NbMoS4 (Cm)

The starting structure is that of MoS2 (R3m), with half of the Mo replaced by Nb in one ordered arrangement.

Method
GPAW relaxed the cell in PBE+D3(BJ), with GPAW's PBE PAW data sets, plane waves to 500 eV, Gaussian smearing of 0.1 eV, D3(BJ) dispersion.

Computing times, on virtual CPUs of a shared server
Method | k-points | One run
PBE+D3(BJ) (GPAW) | 12×7×12 | 6.4 min on 8 CPUs
One run is the wall time to compute the 6-atom cell from scratch, at fixed geometry with those k-points, plus any analysis of its bands, orbitals and charges, which differs between methods.

The density of states is a broadened average over interpolated bands, and can be 20% or more from the value at the Fermi level itself. The formation energy's elemental references include the S8 molecule. The k-mesh alone can make changes of about 3% in the density of states, so its trend here is hardly resolved.

Structure
The crystal is monoclinic (Cm). Its primitive cell in extended XYZ format, in Å:
6
Lattice="0 3.2315 0 -0.7913 0 5.5494 5.9054 -1.6158 -0.1099" pbc="T T T"
S 4.117 1.616 1.548
S 1.26 0 2.092
S 3.699 0 4.269
S 0.898 1.616 4.823
Nb -0.783 0 5.534
Mo -0.391 1.616 2.789

Properties
Property | PBE+D3(BJ)
Formation energy (eV/atom) | −1.099
Volume per atom (Å³) | 17.60
Density of states at E_F (states/eV per atom) | 0.49

It has no band gap in PBE+D3(BJ), and the states at the Fermi level are mainly Mo d, Nb d and S p.